Cu2HgGeTe2S2 (Fmm2)

Cu2HgGeTe2S2 was built from Cu2HgGeS4 (I-42m) by replacing 50% of the S by Te in an ordered pattern.

How was it computed?
The geometry is from r2SCAN (VASP, 500 eV cutoff) under symmetry constraints. Single-point runs followed with the hybrid HSE06 (VASP). Values from PBEsol (GPAW) follow a separate relaxation.

Computing times, on virtual CPUs of a shared Intel Xeon server
Method | k-points | One run
r2SCAN (VASP) | 6×6×6 | not given
PBEsol (GPAW) | 6×6×6 | 5 min on 2 CPUs
SCAN (VASP) | 6×6×6 | not given
TASK (VASP) | 6×6×6 | not given
HSE06 (VASP) | 3×3×3 | not given
HSE12 (VASP) | 3×3×3 | not given
One run is the wall time to compute the 8-atom cell from scratch, at fixed geometry with those k-points, plus any analysis of its bands, orbitals and charges, which differs between methods.

Spin-orbit coupling is left out of the properties listed below, though the crystal holds Hg and Te. The formation energy's elemental references include the S8 molecule. Optical values are for the mean permittivity over polarisations, from direct transitions, broadened by 0.1 eV or more, and lack excitons, local fields and phonons. They have a k-mesh of their own (10×10×10), which can leave them a few per cent off.

Where are the atoms?
The crystal is orthorhombic (Fmm2). Its primitive cell in extended XYZ format, in Å:
8
Lattice="-2.9324 2.9324 5.5959 2.9324 -2.9324 5.5959 2.9474 2.9474 -5.5959" pbc="T T T"
S 1.307 -1.307 4.03
S -1.307 1.307 4.03
Te 1.581 1.581 1.506
Te 1.366 1.366 7.102
Cu 2.94 0.008 3.019
Cu 0.008 2.94 3.019
Ge 0 0 5.378
Hg 0 0 11.086

What does the calculation predict?
Band gap (eV): r2SCAN gives 0.00, HSE06 gives 0.48, PBEsol gives 0.00
Formation energy (eV/atom): r2SCAN gives −0.220, PBEsol gives −0.179
Volume per atom (Å³): r2SCAN gives 24.18, PBEsol gives 23.63
Reflectance at 589 nm (%): r2SCAN gives 32.8, PBEsol gives 34.4
Refractive index at 589 nm: r2SCAN gives 3.15, PBEsol gives 3.25

It has no band gap in r2SCAN. The hybrid HSE12 in the program VASP disagrees on the band gap, giving 0.74 eV.

What is known of its stability?
At 0 K, the machine-learned potential PET-OMat-S finds no imaginary vibration in a supercell of 64 atoms. Its r2SCAN energy of mixing from Cu2HgGeS4 and Cu2HgGeTe4 in the I-42m structure is +49 meV/atom.